SrCa3Cu2 (P4mm)

SrCa3Cu2 was modelled from SrCa3Zn2 (P4mm) by replacing Zn by Cu.

How was it computed?
Structure relaxed by r2SCAN in our DFT code. Relaxed separately: the hybrid HSE06 (our DFT code).

Computing times, on virtual CPUs of a shared Intel Xeon server
Method | k-points | One run
r2SCAN (our DFT code) | 10×10×3 | 76 s on 1 CPU
r2SCAN+SOC (our DFT code) | 10×10×3 | 3.3 min on 2 CPUs
OFR2 (VASP) | 10×10×3 | not given
HSE06 (our DFT code) | 8×8×3 | 2.8 min on 4 CPUs
One run is the wall time to compute the 6-atom cell from scratch, at fixed geometry with those k-points, plus any analysis of its bands, orbitals and charges, which differs between methods.

The plasma energy is the unscreened one, from the bands' slopes on the Fermi surface, which was sampled on a fine grid of its own, and not on the k-mesh. It is not the plasmon's energy, which is shifted by transitions between bands. Among metals that have been measured, Drude fits to optical data mostly come within 10% of such values for simple and noble metals. They are up to about 40% lower for transition metals and their compounds, and lower still for strongly correlated ones. The mean over directions is a root mean square. The resistivity is only the part that phonons cause in a perfect, ordered crystal, by the Boltzmann equation with harmonic phonons and no thermal expansion. In tests, half of 74 compounds measured 1.1 to 2 times r2SCAN's value, or 1.2 to 2.1 times PBEsol's, in part from their defects. A quarter measured more, carbides often several times as much, and a few about a third less than was computed. The mean over directions is the inverse of the mean conductivity, and is near a polycrystal's value. HSE06 tends to make a metal's bands too wide and its moments too large, so a GGA is often nearer to measurement.

What does the calculation predict?
Property | r2SCAN | HSE06
Formation energy (eV/atom) | 0.018 | 0.004
Volume per atom (Å³) | 30.07 | 31.65
Resistivity from phonons at 300 K (mean over directions), in μΩ cm | 19.0 | n/a
Drude plasma energy (mean over directions), in eV | 4.41 | n/a

It has no band gap in r2SCAN. It has none in HSE06 either.

What is known of its stability?
At 0 K, r2SCAN finds no imaginary vibration in a supercell of 192 atoms.

Where are the atoms?
The crystal is tetragonal (P4mm). Its primitive cell in JSON:
{"lattice_angstrom": [[3.6674, 0.0, 0.0], [0.0, 3.6674, 0.0], [0.0, 0.0, 13.4136]], "species": ["Ca", "Ca", "Ca", "Cu", "Cu", "Sr"], "fractional": [[0.0, 0.0, 0.2735], [0.5, 0.5, 0.5033], [0.5, 0.5, 0.7577], [0.0, 0.0, 0.6302], [0.5, 0.5, 0.1513], [0.0, 0.0, 0.0077]]}